Relaxed structures: In2AlP2As

Films of In2AlP2As with (11-20) faces were cut to different thicknesses. Each has the bulk's composition, and bare surfaces. Indices refer to the conventional cell of the ordered crystal (P3m1). The in-plane lattice was held at the bulk's, and all atoms relaxed.

The (11-20) surface of In2AlP2As (P3m1), 4.2 Å film, relaxed in PBE (Quantum ESPRESSO):
12
Lattice="10.1811 0 0 0 7.2088 0 0 0 15.0807" pbc="T T F"
P 9.167 1.382 6.225
As 2.563 3.823 6.315
P 5.701 6.148 6.255
In 6.841 1.009 7.196
Al 3.595 5.861 7.24
In 0.131 3.403 7.272
Al 3.595 2.257 7.841
In 0.131 7.007 7.809
In 6.841 4.613 7.885
As 2.563 0.219 8.766
P 5.701 2.544 8.825
P 9.167 4.987 8.856

The (11-20) surface of In2AlP2As (P3m1), 6.2 Å film, relaxed in PBE (Quantum ESPRESSO):
18
Lattice="10.1811 0 0 0 7.2088 0 0 0 17.1615" pbc="T T F"
P 9.318 1.175 6.233
As 2.718 3.624 6.338
P 5.808 5.971 6.256
In 6.841 1.02 6.799
In 0.125 3.439 6.835
Al 3.59 5.836 6.964
As 2.56 0.209 8.581
In 10.025 0.205 8.581
P 5.735 2.532 8.581
Al 3.339 2.642 8.581
In 6.558 4.984 8.581
P 9.159 4.969 8.581
Al 3.59 5.836 10.198
In 0.125 3.439 10.327
In 6.841 1.02 10.363
As 2.718 3.624 10.824
P 9.318 1.175 10.928
P 5.808 5.971 10.906

The (11-20) surface of In2AlP2As (P3m1), 8.3 Å film, relaxed in PBE (Quantum ESPRESSO):
24
Lattice="10.1811 0 0 0 7.2088 0 0 0 19.2422" pbc="T T F"
P 9.307 1.182 6.196
P 5.803 5.98 6.23
As 2.725 3.619 6.343
In 6.865 0.981 6.909
In 0.166 3.377 6.96
Al 3.628 5.791 7.064
In 10.091 0.114 8.419
In 6.638 4.902 8.426
Al 3.383 2.55 8.49
P 5.762 2.491 8.639
P 9.212 4.91 8.642
As 2.597 0.147 8.652
P 9.212 1.306 10.6
As 2.597 3.752 10.59
P 5.762 6.095 10.604
In 6.638 1.298 10.816
In 10.091 3.718 10.824
Al 3.383 6.155 10.752
Al 3.628 2.187 12.178
In 6.865 4.586 12.333
In 0.166 6.981 12.282
As 2.725 0.014 12.9
P 5.803 2.375 13.013
P 9.307 4.786 13.046

The (11-20) surface of In2AlP2As (P3m1), 10.4 Å film, relaxed in PBE (Quantum ESPRESSO):
30
Lattice="10.1811 0 0 0 7.2088 0 0 0 21.323" pbc="T T F"
P 9.344 1.133 6.211
P 5.823 5.941 6.243
As 2.749 3.588 6.375
In 6.892 0.948 6.865
In 0.179 3.349 6.916
Al 3.644 5.772 7.056
In 10.103 0.11 8.479
Al 3.391 2.536 8.544
In 6.629 4.902 8.483
As 2.605 0.137 8.627
P 5.771 2.482 8.566
P 9.207 4.909 8.562
In 6.674 1.278 10.661
P 9.259 1.263 10.661
As 2.635 3.691 10.661
In 10.115 3.702 10.661
Al 3.396 6.102 10.661
P 5.781 6.062 10.661
As 2.605 0.137 12.696
In 10.103 0.11 12.844
Al 3.391 2.536 12.779
P 5.771 2.482 12.757
In 6.629 4.902 12.84
P 9.207 4.909 12.761
Al 3.644 5.772 14.267
In 0.179 3.349 14.407
In 6.892 0.948 14.458
As 2.749 3.588 14.947
P 9.344 1.133 15.112
P 5.823 5.941 15.08
